Relaxed structures: NiIn2

In NiIn2, one Ni atom in 8 was replaced by Co, Pt or Au. All runs used one cell of 24 atoms, in which the atoms and the lattice relaxed.

NiIn2 (I4/mcm), relaxed in PBEsol (VASP):
{"group": "I4/mcm", "cell": {"a": 6.355, "c": 5.369}, "sites": [["In", "8h", 0.1737, 0.3263, 0.5], ["Ni", "4a", 0, 0, 0.25]]}

Co substituting for Ni in NiIn2 (I4/mcm), 1 in 8, relaxed in PBEsol (VASP):
{"group": "I422", "cell": {"a": 8.97, "c": 10.767}, "sites": [["Co", "2a", 0, 0, 0], ["In", "16k", 0.0748, 0.2505, 0.3749], ["In", "16k", 0.0752, 0.2482, 0.8757], ["Ni", "2b", 0, 0, 0.5], ["Ni", "4c", 0, 0.5, 0], ["Ni", "4d", 0, 0.5, 0.25], ["Ni", "4e", 0, 0, 0.2524]]}

Pt substituting for Ni in NiIn2 (I4/mcm), 1 in 8, relaxed in PBEsol (VASP):
{"group": "I422", "cell": {"a": 9.082, "c": 10.653}, "sites": [["In", "16k", 0.08, 0.2548, 0.872], ["In", "16k", 0.081, 0.25, 0.3761], ["Ni", "2b", 0, 0, 0.5], ["Ni", "4c", 0, 0.5, 0], ["Ni", "4d", 0, 0.5, 0.25], ["Ni", "4e", 0, 0, 0.2553], ["Pt", "2a", 0, 0, 0]]}

Au substituting for Ni in NiIn2 (I4/mcm), 1 in 8, relaxed in PBEsol (VASP):
{"group": "I422", "cell": {"a": 9.127, "c": 10.637}, "sites": [["Au", "2a", 0, 0, 0], ["In", "16k", 0.0824, 0.259, 0.8706], ["In", "16k", 0.0826, 0.2493, 0.3762], ["Ni", "2b", 0, 0, 0.5], ["Ni", "4c", 0, 0.5, 0], ["Ni", "4d", 0, 0.5, 0.25], ["Ni", "4e", 0, 0, 0.2533]]}
